Al3Pb (Pm-3m)

Al3Pb was built from Pb (Fm-3m) by replacing 75% of the Pb by Al in an ordered pattern.

PBEsol: plane-wave DFT (VASP), gave the structure
PET-MAD-S 1.6: machine-learned potential, relaxed for itself

Computing times, on virtual CPUs of a shared server
Method | k-points | One run
PBEsol (VASP) | 8×8×8 | 24 s on 1 CPU
LAK (VASP) | 8×8×8 | 54 s on 1 CPU
PET-MAD-S 1.6 | n/a | under 1 s on 1 CPU
One run is the wall time to compute the 4-atom cell from scratch, at fixed geometry with those k-points, plus any analysis of its bands, orbitals and charges, which differs between methods.

A machine-learned potential finds that this structure, once disturbed, distorts and gains at least 82 meV per atom. PBEsol: This metal's shear constants change too much with the k-mesh or smearing to give. The plasma energy is the unscreened one, from the bands' slopes on the Fermi surface, which was sampled on a fine grid of its own, and not on the k-mesh. It is not the plasmon's energy, which is shifted by transitions between bands. Among metals that have been measured, Drude fits to optical data mostly come within 10% of such values for simple and noble metals. They are up to about 40% lower for transition metals and their compounds, and lower still for strongly correlated ones. Spin-orbit coupling can matter with Pb: in tests on metals with 5d elements, it lowered the plasma energy by 5% typically and 17% at most. The product ρλ of resistivity and mean free path follows from the Fermi surface alone, which was sampled on a fine grid of its own, and not on the k-mesh. It assumes one mean free path λ for all electrons, and gives neither ρ nor λ by itself. The smaller it is, the less resistivity a thin film's or wire's surfaces add. As a guide to real films it is rough: among metals that have been measured, fits to resistivity against thickness match it for some, and are larger for most, at times tenfold. Spin-orbit coupling can matter with Pb: in tests on W and Pt, it raised ρλ by 10 to 25%.

data_Al3Pb
_symmetry_space_group_name_H-M 'Pm-3m'
_symmetry_Int_Tables_number 221
_cell_length_a 4.357
_cell_length_b 4.357
_cell_length_c 4.357
_cell_angle_alpha 90
_cell_angle_beta 90
_cell_angle_gamma 90
loop_
_atom_site_label
_atom_site_fract_x
_atom_site_fract_y
_atom_site_fract_z
Al1 0 0 0.5
Pb1 0.5 0.5 0.5

At 0 K, PBEsol finds it unstable, with imaginary vibration at the zone centre (down to 35i cm⁻¹). In PBEsol it is unstable against its elements.

Property | PBEsol | PET-MAD-S 1.6
Formation energy (eV/atom) | 0.273 | 0.334
Volume per atom (Å³) | 20.68 | 20.12
Drude plasma energy (mean over directions), in eV | 11.24 | n/a
Resistivity times mean free path, ρλ (mean over directions), in 10⁻¹⁶ Ω m² | 5.93 | n/a

It has no band gap in PBEsol, and the states at the Fermi level are mainly Al s, Al p and Pb p. LAK in the program VASP disagrees on the formation energy, giving 0.499 eV/atom.